Relaxed structures: SrIn2O4

In SrIn2O4, one O atom in 16 was replaced by H, N or S. All runs used one cell of 28 atoms, in which the atoms and the lattice relaxed.

H substituting for O in SrIn2O4 (Fd-3m), 1 in 16, relaxed in r2SCAN:
28
Lattice="-4.7284 -4.7284 0.0571 -4.7442 4.7442 0 0.057 0.057 -9.608" pbc="T T T"
Sr -4.627 0.117 -9.541
O -1.021 0.995 -8.677
O -3.749 3.723 -8.677
In -3.518 -3.518 -8.364
O -3.341 -1.322 -8.191
In -1.154 -1.154 -8.206
O -6.067 1.403 -8.191
Sr -2.36 2.384 -7.236
O -3.375 -3.375 -6.168
O -1.336 -1.336 -6.077
In -3.554 -1.17 -5.947
In -5.915 1.19 -5.947
O -5.754 -1.01 -5.759
O -3.7 1.045 -5.793
Sr -4.684 -4.684 -4.701
O -3.693 -1.004 -3.724
O -5.748 1.051 -3.724
In -5.891 -1.147 -3.558
In -3.533 1.211 -3.597
O -6.057 -3.346 -3.334
O -8.09 -1.313 -3.334
Sr -2.344 -2.344 -2.36
O -3.362 1.382 -1.384
O -6.032 -1.288 -1.32
H -0.845 -0.845 -1.326
In -5.885 -3.458 -1.167
In -8.202 -1.141 -1.167
O -3.706 -3.706 -0.987

H substituting for O in SrIn2O4 (Fd-3m), 1 in 16, relaxed in PBEsol:
28
Lattice="-4.7249 -4.7249 0.0389 -4.7409 4.7409 0 0.0388 0.0388 -9.5576" pbc="T T T"
Sr -4.659 0.082 -9.509
O -1.021 1 -8.61
O -3.741 3.72 -8.61
In -3.517 -3.517 -8.345
O -3.335 -1.32 -8.187
In -1.154 -1.154 -8.191
O -6.061 1.406 -8.187
Sr -2.371 2.369 -7.196
O -3.378 -3.378 -6.155
O -1.332 -1.332 -6.06
In -3.554 -1.175 -5.934
In -5.916 1.187 -5.934
O -5.759 -1.018 -5.768
O -3.705 1.036 -5.778
Sr -4.684 -4.684 -4.707
O -3.702 -1.025 -3.709
O -5.766 1.039 -3.709
In -5.904 -1.163 -3.564
In -3.548 1.193 -3.578
O -1.342 1.35 -3.378
O -3.391 3.399 -3.378
Sr -2.339 -2.339 -2.355
O -3.372 1.369 -1.361
O -6.039 -1.298 -1.323
In -5.891 -3.463 -1.174
In -8.204 -1.15 -1.174
H -0.881 -0.881 -1.188
O -3.706 -3.706 -1.016

H substituting for O in SrIn2O4 (Fd-3m), 1 in 16, relaxed in r2SCAN+D3(BJ)-ATM:
28
Lattice="-4.7173 -4.7173 0.0577 -4.7306 4.7306 0 0.0575 0.0575 -9.5914" pbc="T T T"
Sr -4.614 0.116 -9.526
O -1.019 0.994 -8.662
O -3.736 3.712 -8.662
In -3.509 -3.509 -8.35
O -3.334 -1.318 -8.177
In -1.151 -1.151 -8.193
O -6.049 1.397 -8.177
Sr -2.353 2.378 -7.222
O -3.368 -3.368 -6.159
O -1.331 -1.331 -6.067
In -3.545 -1.168 -5.937
In -5.899 1.186 -5.937
O -3.689 1.042 -5.783
O -5.74 -1.01 -5.748
Sr -4.672 -4.672 -4.694
O -3.682 -1.004 -3.717
O -5.735 1.049 -3.717
In -5.877 -1.146 -3.551
In -3.524 1.207 -3.591
O -6.042 -3.341 -3.328
O -8.072 -1.311 -3.328
Sr -2.334 -2.334 -2.349
O -3.354 1.376 -1.382
O -6.016 -1.285 -1.319
H -0.839 -0.839 -1.321
In -5.87 -3.452 -1.165
In -8.183 -1.14 -1.165
O -3.694 -3.694 -0.983

N substituting for O in SrIn2O4 (Fd-3m), 1 in 16, spin-polarized, relaxed in r2SCAN:
28
Lattice="-4.7326 -4.7326 0.0263 -4.7557 4.7557 0 0.0263 0.0263 -9.4941" pbc="T T T"
Sr -4.689 0.067 -9.473
O -1.007 1.024 -8.48
O -3.732 3.749 -8.48
In -3.548 -3.548 -8.274
In -1.195 -1.195 -8.278
O -3.402 -1.351 -8.099
O -6.107 1.354 -8.099
Sr -2.358 2.398 -7.125
O -3.372 -3.372 -6.07
O -1.348 -1.348 -6.099
In -3.551 -1.17 -5.916
In -5.926 1.205 -5.916
O -3.719 1.037 -5.763
O -5.741 -0.985 -5.736
Sr 0.006 0.006 -4.74
O -3.7 -0.986 -3.718
O -5.742 1.055 -3.718
In -3.536 1.22 -3.574
In -5.903 -1.147 -3.548
O -6.07 -3.329 -3.388
O -8.085 -1.314 -3.388
Sr -2.368 -2.368 -2.366
O -3.379 1.377 -1.385
O -6.08 -1.324 -1.333
In -5.925 -3.515 -1.183
In -8.27 -1.169 -1.183
O -3.708 -3.708 -0.986
N -0.981 -0.981 -0.982

N substituting for O in SrIn2O4 (Fd-3m), 1 in 16, spin-polarized, relaxed in PBEsol:
28
Lattice="-4.7247 -4.7247 0.0233 -4.7446 4.7446 0 0.0234 0.0234 -9.4757" pbc="T T T"
Sr -4.694 0.05 -9.459
O -1.004 1.034 -8.455
O -3.71 3.74 -8.455
In -3.537 -3.537 -8.264
In -1.191 -1.191 -8.266
O -3.399 -1.34 -8.091
O -6.084 1.346 -8.091
Sr -2.359 2.386 -7.108
O -3.37 -3.37 -6.06
O -1.34 -1.34 -6.086
In -3.545 -1.171 -5.906
In -5.915 1.199 -5.906
O -3.71 1.034 -5.754
O -5.738 -0.994 -5.736
Sr 0.009 0.009 -4.734
O -3.695 -1 -3.706
O -5.744 1.05 -3.706
In -3.536 1.209 -3.563
In -5.899 -1.154 -3.546
O -6.062 -3.338 -3.392
O -8.083 -1.317 -3.392
Sr -2.348 -2.348 -2.353
O -3.385 1.36 -1.374
O -6.073 -1.329 -1.332
In -5.916 -3.517 -1.186
In -8.262 -1.171 -1.186
O -3.689 -3.689 -0.995
N -0.973 -0.973 -0.97

N substituting for O in SrIn2O4 (Fd-3m), 1 in 16, spin-polarized, relaxed in r2SCAN+D3(BJ)-ATM:
28
Lattice="-4.721 -4.721 0.0273 -4.7452 4.7452 0 0.0273 0.0273 -9.4751" pbc="T T T"
Sr -4.676 0.069 -9.452
O -1.006 1.022 -8.463
O -3.723 3.739 -8.463
In -3.539 -3.539 -8.256
In -1.193 -1.193 -8.262
O -3.395 -1.347 -8.082
O -6.092 1.35 -8.082
Sr -7.072 -2.327 -7.085
O -3.364 -3.364 -6.056
O -1.344 -1.344 -6.087
In -3.541 -1.166 -5.904
In -5.911 1.204 -5.904
O -3.708 1.037 -5.752
O -5.727 -0.982 -5.724
Sr 0.006 0.006 -4.73
O -3.689 -0.983 -3.709
O -5.728 1.057 -3.709
In -3.526 1.219 -3.567
In -5.887 -1.142 -3.539
O -6.052 -3.319 -3.381
O -8.065 -1.307 -3.381
Sr -2.362 -2.362 -2.359
O -3.372 1.373 -1.383
O -6.063 -1.318 -1.328
In -5.91 -3.505 -1.18
In -8.251 -1.165 -1.18
O -3.699 -3.699 -0.983
N -0.981 -0.981 -0.981

S substituting for O in SrIn2O4 (Fd-3m), 1 in 16, relaxed in r2SCAN:
28
Lattice="-4.7233 -4.7233 -0.0025 -4.7694 4.7694 0 -0.0026 -0.0026 -9.5789" pbc="T T T"
Sr -4.622 0.147 -9.576
O -1.089 0.941 -8.53
O -3.828 3.68 -8.53
In -1.272 -1.272 -8.362
In -3.609 -3.609 -8.279
O -3.512 -1.422 -8.125
O -6.191 1.257 -8.125
Sr -7.018 -2.249 -7.191
O -1.405 -1.405 -6.226
O -3.419 -3.419 -5.952
In -3.57 -1.148 -5.979
In -5.917 1.199 -5.979
O -3.655 1.115 -5.828
O -5.715 -0.945 -5.742
Sr -0.188 -0.188 -4.711
O -3.594 -0.841 -3.797
O -5.61 1.176 -3.797
In -3.433 1.336 -3.62
In -5.79 -1.021 -3.549
O -5.868 -3.183 -3.397
O -7.953 -1.099 -3.397
Sr -2.92 -2.92 -2.959
O -3.291 1.479 -1.444
S -1.287 -1.287 -1.318
O -6.004 -1.235 -1.303
In -5.884 -3.432 -1.156
In -8.201 -1.114 -1.156
O -3.735 -3.735 -0.903

S substituting for O in SrIn2O4 (Fd-3m), 1 in 16, relaxed in PBEsol:
28
Lattice="-4.7217 -4.7217 -0.0011 -4.7607 4.7607 0 -0.0011 -0.0011 -9.545" pbc="T T T"
O -1.081 0.953 -8.49
O -3.808 3.68 -8.49
In -1.263 -1.263 -8.333
In -3.598 -3.598 -8.25
O -3.502 -1.407 -8.105
O -6.168 1.259 -8.105
Sr -7.022 -2.261 -7.16
O -1.397 -1.397 -6.193
In -3.566 -1.148 -5.957
In -5.908 1.195 -5.957
O -3.415 -3.415 -5.929
O -3.65 1.111 -5.806
O -5.717 -0.956 -5.733
Sr -0.171 -0.171 -4.71
O -3.594 -0.852 -3.771
O -5.613 1.166 -3.771
In -3.434 1.327 -3.602
In -5.793 -1.032 -3.539
O -5.868 -3.197 -3.392
O -7.958 -1.107 -3.392
Sr -2.912 -2.912 -2.941
O -3.297 1.464 -1.426
S -1.282 -1.282 -1.316
O -6.002 -1.242 -1.297
In -5.881 -3.438 -1.151
In -8.199 -1.121 -1.151
O -3.724 -3.724 -0.904
Sr -4.627 0.134 -0.001

S substituting for O in SrIn2O4 (Fd-3m), 1 in 16, relaxed in r2SCAN+D3(BJ)-ATM:
28
Lattice="-4.7019 -4.7019 -0.0063 -4.7546 4.7546 0 -0.0064 -0.0064 -9.5673" pbc="T T T"
Sr -4.601 0.153 -9.563
O -1.102 0.928 -8.524
O -3.827 3.653 -8.524
In -1.28 -1.28 -8.364
In -3.606 -3.606 -8.265
O -3.515 -1.424 -8.115
O -6.179 1.24 -8.115
Sr -6.984 -2.229 -7.189
O -1.403 -1.403 -6.23
In -3.558 -1.144 -5.974
In -5.899 1.197 -5.974
O -3.415 -3.415 -5.942
O -3.638 1.116 -5.827
O -5.695 -0.94 -5.725
Sr -0.205 -0.205 -4.693
O -3.563 -0.829 -3.796
O -5.584 1.191 -3.796
In -3.411 1.344 -3.622
In -5.756 -1.002 -3.537
O -5.831 -3.161 -3.393
O -7.916 -1.077 -3.393
Sr -2.919 -2.919 -2.968
O -3.278 1.476 -1.451
S -1.288 -1.288 -1.326
O -5.974 -1.22 -1.301
In -5.857 -3.415 -1.158
In -8.169 -1.103 -1.158
O -3.715 -3.715 -0.899
